Crystal record: CaMgSi2Ge (Pm)

This crystal was derived from Mg2C3 (Pnnm) by replacing 50% of the Mg by Ca in an ordered pattern, then replacing C by Si, then replacing 33.3% of the Si by Ge in an ordered pattern.

Method
The geometry is from r2SCAN (our DFT code, 500 eV cutoff) under symmetry constraints. Values from the machine-learned potential PET-OMAD-S follow a separate relaxation.

Computing times, on virtual CPUs of a shared Intel Xeon server
Method | k-points | One run
r2SCAN (our DFT code) | 4×5×8 | 3.5 min on 1 CPU
OFR2 (VASP) | 4×5×8 | not given
r2SCAN+D3(BJ) (our DFT code) | 4×5×8 | 86 s on 1 CPU
HSE06 (VASP) | 2×3×4 | not given
PET-OMAD-S | n/a | under 1 s on 1 CPU
One run is the wall time to compute the 10-atom cell from scratch, at fixed geometry with those k-points, plus any analysis of its bands, orbitals and charges, which differs between methods.

Structure
The crystal is monoclinic (Pm). Its primitive cell in fractional coordinates:
a, b, c = 8.191, 6.744, 4.196 Å; α, β, γ = 90°, 90°, 90.51°
Ge 0.1461 0.1318 0
Ge 0.636 0.5243 0.5
Si 0.357 0.6309 0.5
Si 0.3262 0.8327 0
Si 0.861 0.0284 0
Si 0.1733 0.3489 0.5
Ca 0.512 0.2483 0
Ca 0.9885 0.7552 0.5
Mg 0.647 0.748 0
Mg 0.8529 0.2514 0.5

Properties
Method | Formation energy (eV/atom) | Volume per atom (Å³) | Bulk modulus (GPa)
r2SCAN | −0.141 | 23.18 | n/a
PET-OMAD-S | −0.140 | 22.85 | 48

It has no band gap in r2SCAN.

Stability
At 0 K, r2SCAN finds no imaginary vibration at the zone centre, though PBEsol in our DFT code finds a vibration that is very soft or unstable. Its r2SCAN energy of mixing from CaMgSi3 and CaMgGe3 in the Pmn21 structure is +12 meV/atom.